Computed properties of CoNi4Si10 (I4/mmm)

The starting structure is that of NiSi2 (Fm-3m), with 1/5 of the Ni replaced by Co in one ordered arrangement.

Method
PBEsol: plane-wave DFT (VASP), gave the structure
SevenNet-l3i5: machine-learned potential, relaxed for itself

Computing times, on virtual CPUs of a shared server
Method | k-points | One run
PBEsol (VASP) | 8×8×8 | 2.8 min on 6 CPUs
r2SCAN (VASP) | 8×8×8 | 6.4 min on 12 CPUs
SevenNet-l3i5 | n/a | 1.3 s on 1 CPU
One run is the wall time to compute the 15-atom cell from scratch, at fixed geometry with those k-points, plus any analysis of its bands, orbitals and charges, which differs between methods.

The density of states is a broadened average over interpolated bands, and can be 20% or more from the value at the Fermi level itself. The properties listed below are for a state with no moment on Co or Ni. The k-mesh alone can make changes of about 3% in the density of states, so its trend here is hardly resolved.

Structure
The crystal is tetragonal, I4/mmm (No. 139), with a = 3.803 Å, c = 26.684 Å. Its sites are Si 8g (0, 1/2, 0.0489), 8g (0, 1/2, 0.1495), 4d (0, 1/2, 1/4); Co 2b (0, 0, 1/2); Ni 4e (0, 0, 0.1006), 4e (0, 0, 0.3000).

Stability
At 0 K, SevenNet-l3i5 finds no imaginary vibration in a supercell of 60 atoms.

Properties
Formation energy (eV/atom): PBEsol gives −0.495, SevenNet-l3i5 gives −0.394
Volume per atom (Å³): PBEsol gives 12.86, SevenNet-l3i5 gives 13.21
Bulk modulus (GPa): SevenNet-l3i5 gives 161
Density of states within 0.4 eV of E_F (states/eV per atom): PBEsol gives 0.23

It has no band gap in PBEsol. The tight-binding model GFN1-xTB disagrees on the volume per atom, giving 14.65 Å³.